Relaxed structures: In2Ge2O7

A uniaxial stress strained In2Ge2O7 along [001]. Positive strain is tensile. The atoms and the rest of the lattice relaxed, so that the only stress is the imposed one.

In2Ge2O7 (C2/m), -2.4% uniaxial strain along [001], relaxed in PBEsol:
{"group": "C2/m", "cell": {"a": 6.696, "b": 8.962, "c": 4.841, "beta": 102.02}, "sites": [["Ge", "4i", 0.2355, 0, 0.4045], ["In", "4g", 0, 0.3065, 0], ["O", "2c", 0, 0, 0.5], ["O", "4i", 0.0876, 0.5, 0.2707], ["O", "8j", 0.24, 0.1662, 0.2114]]}

In2Ge2O7 (C2/m), -1.2% uniaxial strain along [001], relaxed in PBEsol:
{"group": "C2/m", "cell": {"a": 6.674, "b": 8.914, "c": 4.901, "beta": 102.04}, "sites": [["Ge", "4i", 0.2362, 0, 0.4052], ["In", "4g", 0, 0.3067, 0], ["O", "2c", 0, 0, 0.5], ["O", "4i", 0.0872, 0.5, 0.272], ["O", "8j", 0.2404, 0.1665, 0.2117]]}

In2Ge2O7 (C2/m), +1.2% uniaxial strain along [001], relaxed in PBEsol:
{"group": "C2/m", "cell": {"a": 6.634, "b": 8.825, "c": 5.02, "beta": 102.12}, "sites": [["Ge", "4i", 0.2375, 0, 0.4061], ["In", "4g", 0, 0.3074, 0], ["O", "2c", 0, 0, 0.5], ["O", "4i", 0.0866, 0.5, 0.2749], ["O", "8j", 0.2407, 0.1669, 0.2119]]}

In2Ge2O7 (C2/m), +2.4% uniaxial strain along [001], relaxed in PBEsol:
{"group": "C2/m", "cell": {"a": 6.613, "b": 8.784, "c": 5.079, "beta": 102.15}, "sites": [["Ge", "4i", 0.2381, 0, 0.4063], ["In", "4g", 0, 0.3078, 0], ["O", "2c", 0, 0, 0.5], ["O", "4i", 0.0862, 0.5, 0.2765], ["O", "8j", 0.2407, 0.1671, 0.2117]]}

In2Ge2O7 (C2/m), +2.4% uniaxial strain along [001], other dimensions held, relaxed in PBEsol:
{"group": "C2/m", "cell": {"a": 6.661, "b": 8.868, "c": 5.079, "beta": 102.37}, "sites": [["Ge", "4i", 0.2363, 0, 0.405], ["In", "4g", 0, 0.3086, 0], ["O", "2c", 0, 0, 0.5], ["O", "4i", 0.0874, 0.5, 0.277], ["O", "8j", 0.2396, 0.1656, 0.2094]]}
